V2GaC (R-3m)

This crystal was derived from Ti2GaC (R-3m) by replacing Ti by V.

How was it computed?
Structure relaxed by r2SCAN in our DFT code. Relaxed separately: the hybrid HSE06 (our DFT code).

Computing times, on virtual CPUs of a shared AMD EPYC server
Method | k-points | One run
r2SCAN (our DFT code) | 13×13×13 | 34 s on 1 CPU
r2SCAN+rVV10 (our DFT code) | 13×13×13 | 22 s on 1 CPU
MS-PBEl (VASP) | 13×13×13 | not given
HSE06 (our DFT code) | 11×11×11 | 26 s on 6 CPUs
PBEsol+DMFT (w2dynamics) | 16×16×16 | not given
One run is the wall time to compute the 4-atom cell from scratch, at fixed geometry with those k-points, plus any analysis of its bands, orbitals and charges, which differs between methods. DMFT's k-points and times are for primitive cells, which can have fewer atoms, and one run covers its bands and all the iterations of its loop.

The formation energy's elemental references include diamond-cubic C. The plasma energy is the unscreened one, from the bands' slopes on the Fermi surface, which was sampled on a fine grid of its own, and not on the k-mesh. It is not the plasmon's energy, which is shifted by transitions between bands. Among metals that have been measured, Drude fits to optical data mostly come within 10% of such values for simple and noble metals. They are up to about 40% lower for transition metals and their compounds, and lower still for strongly correlated ones. The mean over directions is a root mean square. The resistivity is only the part that phonons cause in a perfect, ordered crystal, by the Boltzmann equation with harmonic phonons and no thermal expansion. In tests, half of 74 compounds measured 1.1 to 2 times r2SCAN's value, or 1.2 to 2.1 times PBEsol's, in part from their defects. A quarter measured more, carbides often several times as much, and a few about a third less than was computed. The mean over directions is the inverse of the mean conductivity, and is near a polycrystal's value. HSE06 tends to make a metal's bands too wide and its moments too large, so a GGA is often nearer to measurement.

Where are the atoms?
The crystal is trigonal (R-3m). Its primitive cell in POSCAR format:
V2GaC
1.0
-1.4596 2.5281 0
1.4596 2.5281 0
-1.4596 -0.8427 -6.4524
C V Ga
1 2 1
Direct
0.5 0 0.5
0.2229 0.5542 0.3313
0.7771 0.4458 0.6687
0 0 0

What does the calculation predict?
Method | Formation energy (eV/atom) | Volume per atom (Å³) | Resistivity from phonons at 300 K (mean over directions), in μΩ cm | Drude plasma energy (mean over directions), in eV
r2SCAN | −0.539 | 11.90 | 24.6 | 4.08
HSE06 | −0.559 | 11.73 | n/a | n/a

It has no band gap in r2SCAN, and the states at the Fermi level are mainly V d. It has none in HSE06 either. Dynamical mean-field theory (PBEsol+DMFT in w2dynamics; U = 4.9 eV and J = 0.64 eV on V d) describes the paramagnet at 600 K. Such results depend on U and J. The paramagnet is a Fermi liquid. It has a mass enhancement of 1.2 and no large unscreened d moment.

What is known of its stability?
At 0 K, r2SCAN finds no imaginary vibration in a supercell of 500 atoms.